Crystal record: BiCu2Sn4 (R-3m)

BiCu2Sn4 was modelled from AgCu2Sn4 (R-3m) by replacing Ag by Bi.

We optimised the atoms and lattice with plane-wave r2SCAN in our DFT code, keeping the symmetry. For comparison we relaxed it with the hybrid HSE06 (our DFT code), PBEsol (our DFT code) and the machine-learned potential SevenNet-0.

Computing times, on virtual CPUs of a shared AMD EPYC server
Method | k-points | One run
r2SCAN (our DFT code) | 10×10×10 | 2.2 min on 1 CPU
PBEsol (our DFT code) | 10×10×10 | 80 s on 1 CPU
rMGGAC (VASP) | 10×10×10 | not given
r2SCAN+SOC (our DFT code) | 10×10×10 | 89 s on 4 CPUs
HSE06 (our DFT code) | 8×8×8 | 54 s on 12 CPUs
SevenNet-0 | n/a | under 1 s on 1 CPU
One run is the wall time to compute the 7-atom cell from scratch, at fixed geometry with those k-points, plus any analysis of its bands, orbitals and charges, which differs between methods.

HSE06 tends to make a metal's bands too wide and its moments too large, so a GGA is often nearer to measurement. The density of states is a broadened average over interpolated bands, and can be 20% or more from the value at the Fermi level itself.

Property | r2SCAN | HSE06 | PBEsol | SevenNet-0
Formation energy (eV/atom) | 0.117 | 0.082 | 0.021 | 0.033
Volume per atom (Å³) | 24.02 | 24.21 | 23.53 | 25.02
Bulk modulus (GPa) | n/a | n/a | 68 | 51
Density of states at E_F (states/eV per atom) | 0.43 | 0.36 | 0.44 | n/a
Shear modulus (GPa) | n/a | n/a | 17 | 10
Debye temperature from elasticity (K) | n/a | n/a | 167 | 133
Highest phonon at Γ (cm⁻¹) | 158 | 154 | 161 | 134

It has no band gap in r2SCAN. It has none in HSE06 either.

At 0 K, r2SCAN finds no imaginary vibration at the zone centre, though SevenNet-0 finds a vibration that is very soft or unstable. In r2SCAN it is unstable against its elements.

The crystal is trigonal (R-3m). Its primitive cell in POSCAR format:
BiCu2Sn4
1.0
4.4165 0 0
-2.2083 -3.8248 0
0 2.5499 -9.952
Cu Bi Sn
2 1 4
Direct
0.8951 0.7902 0.6853
0.1049 0.2098 0.3147
0 0 0
0.8009 0.6018 0.4027
0.1991 0.3982 0.5973
0.6009 0.2018 0.8028
0.3991 0.7982 0.1972